Relaxed structures: SmRuGe

In SmRuGe, a fraction x of the Sm atoms was replaced by La. Every composition used one cell of 12 atoms with 4 of these sites, and the atoms and the lattice relaxed.

SmRuGe (P4/nmm), spin-polarized, relaxed in HSE06 (our DFT code):
{"group": "P4/nmm", "origin": 2, "cell": {"a": 4.368, "c": 6.956}, "sites": [["Ge", "2c", 0.25, 0.25, 0.1676], ["Ru", "2a", 0.25, 0.75, 0], ["Sm", "2c", 0.25, 0.25, 0.6836]]}

LaRuGe (P4/nmm), relaxed in PBEsol (VASP):
{"group": "P4/nmm", "origin": 2, "cell": {"a": 4.291, "c": 6.971}, "sites": [["Ge", "2c", 0.25, 0.25, 0.1851], ["La", "2c", 0.25, 0.25, 0.6884], ["Ru", "2a", 0.25, 0.75, 0]]}
